Relaxed structures: Pt3In2

In Pt3In2, one In atom in 16 (site 1 of 3) was replaced by Al or Ge. All runs used one cell of 40 atoms, in which the atoms and the lattice relaxed.

Al substituting for In (site 1 of 3) in Pt3In2 (P63/mmc), 1 in 16, relaxed in r2SCAN:
{"group": "P-6m2", "cell": {"a": 5.607, "c": 27.494}, "sites": [["Al", "1a", 0, 0, 0], ["In", "1b", 0, 0, 0.5], ["In", "1c", "1/3", "2/3", 0], ["In", "1d", "1/3", "2/3", 0.5], ["In", "2g", 0, 0, 0.2482], ["In", "2h", "1/3", "2/3", 0.1627], ["In", "2h", "1/3", "2/3", 0.3329], ["In", "2i", "2/3", "1/3", 0.0811], ["In", "2i", "2/3", "1/3", 0.2482], ["In", "2i", "2/3", "1/3", 0.4153], ["Pt", "6n", 0.1624, 0.3249, 0.0755], ["Pt", "6n", 0.1656, 0.3313, 0.4198], ["Pt", "6n", 0.3312, 0.1656, 0.3284], ["Pt", "6n", 0.3313, 0.1657, 0.1681]]}

Al substituting for In (site 1 of 3) in Pt3In2 (P63/mmc), 1 in 16, relaxed in PBEsol:
{"group": "P-6m2", "cell": {"a": 5.579, "c": 27.261}, "sites": [["Al", "1a", 0, 0, 0], ["In", "1b", 0, 0, 0.5], ["In", "1c", "1/3", "2/3", 0], ["In", "1d", "1/3", "2/3", 0.5], ["In", "2g", 0, 0, 0.2482], ["In", "2h", "1/3", "2/3", 0.1643], ["In", "2h", "1/3", "2/3", 0.3314], ["In", "2i", "2/3", "1/3", 0.0795], ["In", "2i", "2/3", "1/3", 0.2482], ["In", "2i", "2/3", "1/3", 0.4168], ["Pt", "6n", 0.1629, 0.3258, 0.0765], ["Pt", "6n", 0.1659, 0.3317, 0.419], ["Pt", "6n", 0.3317, 0.1658, 0.3292], ["Pt", "6n", 0.3318, 0.1659, 0.1672]]}

Al substituting for In (site 1 of 3) in Pt3In2 (P63/mmc), 1 in 16, relaxed in HSE06:
{"group": "P-6m2", "cell": {"a": 5.602, "c": 27.413}, "sites": [["Al", "1a", 0, 0, 0], ["In", "1b", 0, 0, 0.5], ["In", "1c", "1/3", "2/3", 0], ["In", "1d", "1/3", "2/3", 0.5], ["In", "2g", 0, 0, 0.2482], ["In", "2h", "1/3", "2/3", 0.1631], ["In", "2h", "1/3", "2/3", 0.3325], ["In", "2i", "2/3", "1/3", 0.0806], ["In", "2i", "2/3", "1/3", 0.2482], ["In", "2i", "2/3", "1/3", 0.4157], ["Pt", "6n", 0.1626, 0.3251, 0.0758], ["Pt", "6n", 0.1657, 0.3313, 0.4195], ["Pt", "6n", 0.3313, 0.1657, 0.3287], ["Pt", "6n", 0.3314, 0.1657, 0.1677]]}

Ge substituting for In (site 1 of 3) in Pt3In2 (P63/mmc), 1 in 16, relaxed in r2SCAN:
{"group": "P-6m2", "cell": {"a": 5.61, "c": 27.511}, "sites": [["Ge", "1a", 0, 0, 0], ["In", "1b", 0, 0, 0.5], ["In", "1c", "1/3", "2/3", 0], ["In", "1d", "1/3", "2/3", 0.5], ["In", "2g", 0, 0, 0.2489], ["In", "2h", "1/3", "2/3", 0.163], ["In", "2h", "1/3", "2/3", 0.333], ["In", "2i", "2/3", "1/3", 0.0829], ["In", "2i", "2/3", "1/3", 0.2485], ["In", "2i", "2/3", "1/3", 0.4157], ["Pt", "6n", 0.1626, 0.3251, 0.0754], ["Pt", "6n", 0.1657, 0.3314, 0.4199], ["Pt", "6n", 0.3305, 0.1653, 0.1684], ["Pt", "6n", 0.3317, 0.1658, 0.3287]]}

Ge substituting for In (site 1 of 3) in Pt3In2 (P63/mmc), 1 in 16, relaxed in PBEsol:
{"group": "P-6m2", "cell": {"a": 5.582, "c": 27.284}, "sites": [["Ge", "1a", 0, 0, 0], ["In", "1b", 0, 0, 0.5], ["In", "1c", "1/3", "2/3", 0], ["In", "1d", "1/3", "2/3", 0.5], ["In", "2g", 0, 0, 0.2489], ["In", "2h", "1/3", "2/3", 0.1645], ["In", "2h", "1/3", "2/3", 0.3316], ["In", "2i", "2/3", "1/3", 0.0814], ["In", "2i", "2/3", "1/3", 0.2485], ["In", "2i", "2/3", "1/3", 0.4171], ["Pt", "6n", 0.163, 0.3259, 0.0763], ["Pt", "6n", 0.1659, 0.3318, 0.4191], ["Pt", "6n", 0.3309, 0.1655, 0.1676], ["Pt", "6n", 0.3321, 0.166, 0.3294]]}

Ge substituting for In (site 1 of 3) in Pt3In2 (P63/mmc), 1 in 16, relaxed in HSE06:
{"group": "P-6m2", "cell": {"a": 5.606, "c": 27.435}, "sites": [["Ge", "1a", 0, 0, 0], ["In", "1b", 0, 0, 0.5], ["In", "1c", "1/3", "2/3", 0], ["In", "1d", "1/3", "2/3", 0.5], ["In", "2g", 0, 0, 0.2488], ["In", "2h", "1/3", "2/3", 0.1632], ["In", "2h", "1/3", "2/3", 0.3327], ["In", "2i", "2/3", "1/3", 0.0824], ["In", "2i", "2/3", "1/3", 0.2484], ["In", "2i", "2/3", "1/3", 0.4159], ["Pt", "6n", 0.1625, 0.3251, 0.0755], ["Pt", "6n", 0.1658, 0.3315, 0.4196], ["Pt", "6n", 0.3307, 0.1653, 0.168], ["Pt", "6n", 0.3317, 0.1659, 0.3288]]}
